Relaxed structures: PbCd3Se2Te2

In PbCd3Se2Te2, every Cd atom was replaced by Mg, Zn or Hg. Each began in the structure of PbCd3Se2Te2, and the atoms and the lattice relaxed within its symmetry.

PbHg3Se2Te2 (R3m), held on the lattice of PbCd3Se2Te2, relaxed in PBE (VASP):
{"group": "R3m", "cell": {"a": 4.274, "c": 41.923}, "sites": [["Hg", "3a", 0, 0, 0.2478], ["Hg", "3a", 0, 0, 0.5056], ["Hg", "3a", 0, 0, 0.9991], ["Pb", "3a", 0, 0, 0.7473], ["Se", "3a", 0, 0, 0.3713], ["Se", "3a", 0, 0, 0.8756], ["Te", "3a", 0, 0, 0.1288], ["Te", "3a", 0, 0, 0.6245]]}
